Relaxed structures: Sc4Pt2PdCu

In Sc4Pt2PdCu, one Pt atom in 8 was replaced by Ga or Ag. All runs used one cell of 32 atoms, in which the atoms and the lattice relaxed.

Sc4Pt2PdCu (R-3m), relaxed in HSE06:
{"group": "R-3m", "cell": {"a": 4.638, "c": 22.737}, "sites": [["Cu", "3b", 0, 0, 0.5], ["Pd", "3a", 0, 0, 0], ["Pt", "6c", 0, 0, 0.2502], ["Sc", "6c", 0, 0, 0.1255], ["Sc", "6c", 0, 0, 0.3756]]}

Sc4Pt2PdCu (R-3m), relaxed in HSE12s:
{"group": "R-3m", "cell": {"a": 4.642, "c": 22.757}, "sites": [["Cu", "3b", 0, 0, 0.5], ["Pd", "3a", 0, 0, 0], ["Pt", "6c", 0, 0, 0.2499], ["Sc", "6c", 0, 0, 0.1253], ["Sc", "6c", 0, 0, 0.3753]]}

Ga substituting for Pt in Sc4Pt2PdCu (R-3m), 1 in 8, relaxed in r2SCAN:
{"group": "R3m", "cell": {"a": 9.264, "c": 22.719}, "sites": [["Cu", "3a", 0, 0, 0.5012], ["Cu", "9b", 0.0095, 0.5047, 0.4977], ["Ga", "3a", 0, 0, 0.7516], ["Pd", "3a", 0, 0, 0.0004], ["Pd", "9b", 0.1674, 0.3348, 0.3341], ["Pt", "3a", 0, 0, 0.2501], ["Pt", "9b", 0.0003, 0.5002, 0.2499], ["Pt", "9b", 0.0012, 0.5006, 0.7502], ["Sc", "3a", 0, 0, 0.1268], ["Sc", "3a", 0, 0, 0.3759], ["Sc", "3a", 0, 0, 0.6232], ["Sc", "3a", 0, 0, 0.8761], ["Sc", "9b", 0.0017, 0.5009, 0.8743], ["Sc", "9b", 0.0051, 0.5025, 0.1264], ["Sc", "9b", 0.1674, 0.3349, 0.9572], ["Sc", "9b", 0.1683, 0.3367, 0.7085]]}

Ga substituting for Pt in Sc4Pt2PdCu (R-3m), 1 in 8, relaxed in PBEsol:
{"group": "R3m", "cell": {"a": 9.192, "c": 22.54}, "sites": [["Cu", "3a", 0, 0, 0.5012], ["Cu", "9b", 0.0095, 0.5047, 0.4977], ["Ga", "3a", 0, 0, 0.7514], ["Pd", "3a", 0, 0, 0.0004], ["Pd", "9b", 0.1675, 0.335, 0.3341], ["Pt", "3a", 0, 0, 0.2504], ["Pt", "9b", 0.0002, 0.5001, 0.2501], ["Pt", "9b", 0.0013, 0.5007, 0.75], ["Sc", "3a", 0, 0, 0.1269], ["Sc", "3a", 0, 0, 0.3759], ["Sc", "3a", 0, 0, 0.6231], ["Sc", "3a", 0, 0, 0.8759], ["Sc", "9b", 0.0018, 0.5009, 0.8743], ["Sc", "9b", 0.0049, 0.5025, 0.1264], ["Sc", "9b", 0.1674, 0.3348, 0.9572], ["Sc", "9b", 0.1682, 0.3365, 0.7086]]}

Ga substituting for Pt in Sc4Pt2PdCu (R-3m), 1 in 8, relaxed in HSE06:
{"group": "R3m", "cell": {"a": 9.289, "c": 22.773}, "sites": [["Cu", "3a", 0, 0, 0.501], ["Cu", "9b", 0.0081, 0.504, 0.498], ["Ga", "3a", 0, 0, 0.7519], ["Pd", "3a", 0, 0, 0.0004], ["Pd", "9b", 0.1668, 0.3336, 0.3338], ["Pt", "3a", 0, 0, 0.2491], ["Pt", "9b", 0.0006, 0.5003, 0.7498], ["Pt", "9b", 0.0007, 0.5003, 0.2505], ["Sc", "3a", 0, 0, 0.1262], ["Sc", "3a", 0, 0, 0.3756], ["Sc", "3a", 0, 0, 0.6234], ["Sc", "3a", 0, 0, 0.8768], ["Sc", "9b", 0.0011, 0.5005, 0.8745], ["Sc", "9b", 0.0056, 0.5028, 0.1262], ["Sc", "9b", 0.1674, 0.3348, 0.9575], ["Sc", "9b", 0.1685, 0.3369, 0.7082]]}

Ga substituting for Pt in Sc4Pt2PdCu (R-3m), 1 in 8, relaxed in HSE12s:
{"group": "R3m", "cell": {"a": 9.299, "c": 22.791}, "sites": [["Cu", "3a", 0, 0, 0.5006], ["Cu", "9b", 0.0072, 0.5036, 0.4983], ["Ga", "3a", 0, 0, 0.7518], ["Pd", "3a", 0, 0, 0.0002], ["Pd", "9b", 0.1671, 0.3342, 0.3339], ["Pt", "3a", 0, 0, 0.2488], ["Pt", "9b", 0.0003, 0.5001, 0.7501], ["Pt", "9b", 0.0004, 0.5002, 0.2502], ["Sc", "3a", 0, 0, 0.1259], ["Sc", "3a", 0, 0, 0.3752], ["Sc", "3a", 0, 0, 0.6234], ["Sc", "3a", 0, 0, 0.8769], ["Sc", "9b", 0.001, 0.5005, 0.8747], ["Sc", "9b", 0.0055, 0.5027, 0.126], ["Sc", "9b", 0.1675, 0.335, 0.9577], ["Sc", "9b", 0.1686, 0.3373, 0.708]]}

Ag substituting for Pt in Sc4Pt2PdCu (R-3m), 1 in 8, relaxed in r2SCAN:
{"group": "R3m", "cell": {"a": 9.278, "c": 22.74}, "sites": [["Ag", "3a", 0, 0, 0.2492], ["Cu", "3a", 0, 0, 0.5003], ["Cu", "9b", 0.1686, 0.3372, 0.8345], ["Pd", "3a", 0, 0, 0.0001], ["Pd", "9b", 0.0003, 0.5001, 0.9999], ["Pt", "3a", 0, 0, 0.7511], ["Pt", "9b", 0.0004, 0.5002, 0.2499], ["Pt", "9b", 0.1669, 0.3339, 0.0825], ["Sc", "3a", 0, 0, 0.1234], ["Sc", "3a", 0, 0, 0.3779], ["Sc", "3a", 0, 0, 0.625], ["Sc", "3a", 0, 0, 0.8737], ["Sc", "9b", 0.002, 0.501, 0.3761], ["Sc", "9b", 0.0054, 0.5027, 0.6248], ["Sc", "9b", 0.1674, 0.3349, 0.4589], ["Sc", "9b", 0.1698, 0.3396, 0.2065]]}

Ag substituting for Pt in Sc4Pt2PdCu (R-3m), 1 in 8, relaxed in PBEsol:
{"group": "R3m", "cell": {"a": 9.206, "c": 22.562}, "sites": [["Ag", "3a", 0, 0, 0.7505], ["Cu", "3a", 0, 0, 0.4998], ["Cu", "9b", 0.0036, 0.5018, 0.4989], ["Pd", "3a", 0, 0, 0], ["Pd", "9b", 0.1667, 0.3335, 0.3334], ["Pt", "3a", 0, 0, 0.2492], ["Pt", "9b", 0.0003, 0.5002, 0.251], ["Pt", "9b", 0.1668, 0.3337, 0.0831], ["Sc", "3a", 0, 0, 0.1263], ["Sc", "3a", 0, 0, 0.3751], ["Sc", "3a", 0, 0, 0.6221], ["Sc", "3a", 0, 0, 0.8765], ["Sc", "9b", 0.0014, 0.5007, 0.8743], ["Sc", "9b", 0.0061, 0.5031, 0.1268], ["Sc", "9b", 0.1676, 0.3352, 0.9572], ["Sc", "9b", 0.1692, 0.3384, 0.7086]]}

Ag substituting for Pt in Sc4Pt2PdCu (R-3m), 1 in 8, relaxed in HSE06:
{"group": "R3m", "cell": {"a": 9.304, "c": 22.801}, "sites": [["Ag", "3a", 0, 0, 0.2485], ["Cu", "3a", 0, 0, 0.5], ["Cu", "9b", 0.168, 0.3359, 0.8343], ["Pd", "3a", 0, 0, 0.0001], ["Pd", "9b", 0.1673, 0.3346, 0.3335], ["Pt", "3a", 0, 0, 0.7517], ["Pt", "9b", 0.0009, 0.5004, 0.2503], ["Pt", "9b", 0.1673, 0.3347, 0.0821], ["Sc", "3a", 0, 0, 0.1228], ["Sc", "3a", 0, 0, 0.3776], ["Sc", "3a", 0, 0, 0.6253], ["Sc", "3a", 0, 0, 0.8741], ["Sc", "9b", 0.0022, 0.5011, 0.3759], ["Sc", "9b", 0.0057, 0.5029, 0.6251], ["Sc", "9b", 0.1673, 0.3347, 0.4586], ["Sc", "9b", 0.1701, 0.3402, 0.2068]]}

Ag substituting for Pt in Sc4Pt2PdCu (R-3m), 1 in 8, relaxed in HSE12s:
{"group": "R3m", "cell": {"a": 9.314, "c": 22.822}, "sites": [["Ag", "3a", 0, 0, 0.7515], ["Cu", "3a", 0, 0, 0.5], ["Cu", "9b", 0.0027, 0.5014, 0.4991], ["Pd", "3a", 0, 0, 0.9999], ["Pd", "9b", 0.0008, 0.5004, 0.9999], ["Pt", "3a", 0, 0, 0.2483], ["Pt", "9b", 0.0011, 0.5006, 0.2509], ["Pt", "9b", 0.1671, 0.3342, 0.0833], ["Sc", "3a", 0, 0, 0.1258], ["Sc", "3a", 0, 0, 0.3744], ["Sc", "3a", 0, 0, 0.6225], ["Sc", "3a", 0, 0, 0.8775], ["Sc", "9b", 0.0015, 0.5008, 0.8749], ["Sc", "9b", 0.0072, 0.5036, 0.1263], ["Sc", "9b", 0.1679, 0.3358, 0.9577], ["Sc", "9b", 0.1697, 0.3394, 0.7079]]}
